Relaxed structures: ZrTiN2

Films of ZrTiN2 with (10-10) faces were cut to different thicknesses. Each has the bulk's composition, and bare surfaces. Indices refer to the conventional cell of the ordered crystal (R-3m). On the cubic axes of the simpler crystal in which Ti and Zr aren't told apart, (10-10) is of the type {211}. The in-plane lattice was held at the bulk's, and all atoms relaxed.

ZrTiN2 (R-3m), relaxed in LDA (Quantum ESPRESSO):
{"group": "R-3m", "cell": {"a": 3.085, "c": 15.065}, "sites": [["N", "6c", 0, 0, 0.2559], ["Ti", "3a", 0, 0, 0], ["Zr", "3b", 0, 0, 0.5]]}

The (10-10) surface of ZrTiN2 (R-3m), 3.6 Å film, relaxed in LDA (Quantum ESPRESSO):
16
Lattice="3.0847 0 0 0 15.0658 0 0 0 15.6742" pbc="T T F"
N 1.542 0.661 6.64
Zr 0 2.128 6.624
N 1.542 8.169 6.999
Zr 1.542 13.531 6.954
Ti 0 9.458 7.079
N 1.542 3.861 7.172
Ti 1.542 5.981 7.229
N 1.542 11.19 7.317
Ti 0 4.063 8.445
N 0 13.92 8.358
N 0 6.183 8.502
Ti 1.542 0.586 8.595
N 0 1.875 8.676
Zr 0 11.579 8.72
Zr 1.542 7.916 9.05
N 0 9.382 9.035

The (10-10) surface of ZrTiN2 (R-3m), 4.5 Å film, relaxed in LDA (Quantum ESPRESSO):
20
Lattice="3.0847 0 0 0 15.0658 0 0 0 16.5657" pbc="T T F"
N 1.542 1.071 6.598
N 1.542 9.032 6.743
Zr 1.542 12.606 6.739
Ti 1.542 5.011 6.794
Zr 0 2.276 7.048
Ti 0 9.95 7.305
N 0 6.115 7.419
N 0 13.772 7.578
N 1.542 3.729 8.192
Ti 1.542 0 8.283
Zr 1.542 7.533 8.283
N 1.542 11.337 8.374
N 0 1.294 8.987
N 0 8.951 9.147
Ti 0 5.116 9.261
Zr 0 12.789 9.517
Zr 1.542 2.46 9.826
N 1.542 6.033 9.822
Ti 1.542 10.055 9.772
N 1.542 13.995 9.968

The (10-10) surface of ZrTiN2 (R-3m), 5.3 Å film, relaxed in LDA (Quantum ESPRESSO):
24
Lattice="3.0847 0 0 0 15.0658 0 0 0 17.4571" pbc="T T F"
N 1.542 9.198 6.64
Ti 1.542 4.896 6.666
N 1.542 1.078 6.763
Zr 1.542 12.581 6.816
N 0 6.058 7.18
Zr 0 2.268 7.309
Ti 0 9.983 7.426
N 0 13.761 7.658
Zr 1.542 7.512 7.862
N 1.542 3.795 8.223
Ti 1.542 15.033 8.302
N 1.542 11.316 8.417
N 0 8.771 9.04
N 0 1.227 9.234
Ti 0 5.055 9.155
Zr 0 12.576 9.595
N 1.542 6.327 9.799
Ti 1.542 10.105 10.032
Zr 1.542 2.753 10.148
N 1.542 14.029 10.277
Zr 0 7.506 10.641
N 0 3.944 10.694
Ti 0 0.126 10.791
N 0 10.889 10.817
